Relaxed structures: HZn2PO5

In HZn2PO5, a fraction x of the P atoms was replaced by As. Every composition used one cell of 18 atoms with 2 of these sites, and the atoms and the lattice relaxed.

HZn2AsO5 (P-1), relaxed in PBEsol:
{"group": "P-1", "cell": {"a": 5.58, "b": 5.799, "c": 6.782, "alpha": 76.3, "beta": 76.66, "gamma": 88.46}, "sites": [["As", "2i", 0.167, 0.7527, 0.2765], ["H", "2i", 0.4457, 0.903, 0.807], ["O", "2i", 0.045, 0.2535, 0.4945], ["O", "2i", 0.0478, 0.6124, 0.1251], ["O", "2i", 0.2408, 0.0383, 0.1449], ["O", "2i", 0.3576, 0.8895, 0.6986], ["O", "2i", 0.4263, 0.6153, 0.3312], ["Zn", "2i", 0.0252, 0.7356, 0.813], ["Zn", "2i", 0.394, 0.2482, 0.5009]]}
